Triclinic LiCuZnSnS2Se2 from first principles

This crystal was modelled from Cu2HgSnS2Se2 (C2) by replacing Hg by Zn, then replacing 50% of the Cu by Li in an ordered pattern.

Method
The geometry is from r2SCAN (our DFT code, 500 eV cutoff). Values from the hybrid HSE06 (our DFT code) and PBEsol (our DFT code) follow a separate relaxation.

Computing times, on virtual CPUs of a shared AMD EPYC server
Method | k-points | One run
r2SCAN (our DFT code) | 5×5×5 | 2.6 min on 1 CPU
PBEsol (our DFT code) | 5×5×5 | 1.8 min on 1 CPU
TASK (GPAW) | 5×5×5 | not given
mBJ (VASP) | 5×5×5 | not given
HSE06 (our DFT code) | 3×3×3 | 78 s on 1 CPU
ωB97X (VASP) | 3×3×3 | not given
One run is the wall time to compute the 8-atom cell from scratch, at fixed geometry with those k-points, plus any analysis of its bands, orbitals and charges, which differs between methods. Semilocal runs correct the energies, forces and stresses of HSE06 (our DFT code) and ωB97X (VASP) for a coarse k-mesh, and a single run's time leaves them out.

The formation energy's elemental references include the S8 molecule. The HSE06 k-mesh is coarse, which can put its gap about 0.05 eV off.

Structure
data_LiCuZnSnS2Se2
_symmetry_space_group_name_H-M 'P1'
_symmetry_Int_Tables_number 1
_cell_length_a 5.558
_cell_length_b 5.561
_cell_length_c 6.89
_cell_angle_alpha 113.75
_cell_angle_beta 113.2
_cell_angle_gamma 90.01
loop_
_atom_site_label
_atom_site_fract_x
_atom_site_fract_y
_atom_site_fract_z
S1 0.1431 0.6246 0.7499
S2 0.374 0.3623 0.2501
Li1 0.7538 0.7195 0.4998
Cu1 0.2527 0.2789 0.5001
Se1 0.6071 0.117 0.7337
Se2 0.8823 0.898 0.2663
Sn1 0.0095 0.4999 0.0001
Zn1 0.4906 0.9997 0

Stability
At 0 K, r2SCAN finds no imaginary vibration at the zone centre.

Properties
Property | r2SCAN | HSE06 | PBEsol
Band gap (eV) | 0.81 | 1.63 | 0.45
Formation energy (eV/atom) | −0.761 | −0.760 | −0.632
Volume per atom (Å³) | 21.99 | 22.24 | 21.56
Bulk modulus (GPa) | n/a | n/a | 54
Harmonic-mean electron mass (m_e) | 0.176 | 0.199 | 0.117

In r2SCAN the gap is direct; the valence edge is mainly Cu d, Se p and S p.